Relaxed structures: La2Cu2GeSn

In La2Cu2GeSn, every Sn atom was replaced by Al, Zn or Ga. Each began in the structure of La2Cu2GeSn, and the atoms and the lattice relaxed within its symmetry.

La2Cu2GeSn (P-6m2), relaxed in SG4 (VASP):
{"group": "P-6m2", "cell": {"a": 4.418, "c": 8.043}, "sites": [["Cu", "1c", "1/3", "2/3", 0], ["Cu", "1f", "2/3", "1/3", 0.5], ["Ge", "1e", "2/3", "1/3", 0], ["La", "2g", 0, 0, 0.2394], ["Sn", "1d", "1/3", "2/3", 0.5]]}

La2Cu2GeAl (P-6m2), relaxed in PBEsol (our DFT code):
{"group": "P-6m2", "cell": {"a": 4.268, "c": 8.354}, "sites": [["Al", "1d", "1/3", "2/3", 0.5], ["Cu", "1c", "1/3", "2/3", 0], ["Cu", "1f", "2/3", "1/3", 0.5], ["Ge", "1e", "2/3", "1/3", 0], ["La", "2g", 0, 0, 0.2405]]}

La2Cu2GeAl (P-6m2), relaxed in SG4 (VASP):
{"group": "P-6m2", "cell": {"a": 4.288, "c": 8.27}, "sites": [["Al", "1d", "1/3", "2/3", 0.5], ["Cu", "1c", "1/3", "2/3", 0], ["Cu", "1f", "2/3", "1/3", 0.5], ["Ge", "1e", "2/3", "1/3", 0], ["La", "2g", 0, 0, 0.2405]]}

La2Cu2GeZn (P-6m2), relaxed in PBEsol (our DFT code):
{"group": "P-6m2", "cell": {"a": 4.27, "c": 8.098}, "sites": [["Cu", "1c", "1/3", "2/3", 0], ["Cu", "1f", "2/3", "1/3", 0.5], ["Ge", "1e", "2/3", "1/3", 0], ["La", "2g", 0, 0, 0.2472], ["Zn", "1d", "1/3", "2/3", 0.5]]}

La2Cu2GeZn (P-6m2), relaxed in SG4 (VASP):
{"group": "P-6m2", "cell": {"a": 4.289, "c": 8.028}, "sites": [["Cu", "1c", "1/3", "2/3", 0], ["Cu", "1f", "2/3", "1/3", 0.5], ["Ge", "1e", "2/3", "1/3", 0], ["La", "2g", 0, 0, 0.2469], ["Zn", "1d", "1/3", "2/3", 0.5]]}

La2Cu2GeGa (P-6m2), relaxed in PBEsol (our DFT code):
{"group": "P-6m2", "cell": {"a": 4.261, "c": 8.214}, "sites": [["Cu", "1c", "1/3", "2/3", 0], ["Cu", "1f", "2/3", "1/3", 0.5], ["Ga", "1d", "1/3", "2/3", 0.5], ["Ge", "1e", "2/3", "1/3", 0], ["La", "2g", 0, 0, 0.2463]]}

La2Cu2GeGa (P-6m2), relaxed in SG4 (VASP):
{"group": "P-6m2", "cell": {"a": 4.275, "c": 8.157}, "sites": [["Cu", "1c", "1/3", "2/3", 0], ["Cu", "1f", "2/3", "1/3", 0.5], ["Ga", "1d", "1/3", "2/3", 0.5], ["Ge", "1e", "2/3", "1/3", 0], ["La", "2g", 0, 0, 0.246]]}

La2Cu2GeAl (P-6m2), held on the lattice of La2Cu2GeSn, relaxed in r2SCAN (our DFT code):
{"group": "P-6m2", "cell": {"a": 4.435, "c": 8.331}, "sites": [["Al", "1d", "1/3", "2/3", 0.5], ["Cu", "1c", "1/3", "2/3", 0], ["Cu", "1f", "2/3", "1/3", 0.5], ["Ge", "1e", "2/3", "1/3", 0], ["La", "2g", 0, 0, 0.2411]]}

La2Cu2GeAl (P-6m2), held on the lattice of La2Cu2GeSn, relaxed in PBEsol (our DFT code):
{"group": "P-6m2", "cell": {"a": 4.408, "c": 8.092}, "sites": [["Al", "1d", "1/3", "2/3", 0.5], ["Cu", "1c", "1/3", "2/3", 0], ["Cu", "1f", "2/3", "1/3", 0.5], ["Ge", "1e", "2/3", "1/3", 0], ["La", "2g", 0, 0, 0.2421]]}

La2Cu2GeAl (P-6m2), held on the lattice of La2Cu2GeSn, relaxed in SG4 (VASP):
{"group": "P-6m2", "cell": {"a": 4.418, "c": 8.043}, "sites": [["Al", "1d", "1/3", "2/3", 0.5], ["Cu", "1c", "1/3", "2/3", 0], ["Cu", "1f", "2/3", "1/3", 0.5], ["Ge", "1e", "2/3", "1/3", 0], ["La", "2g", 0, 0, 0.242]]}
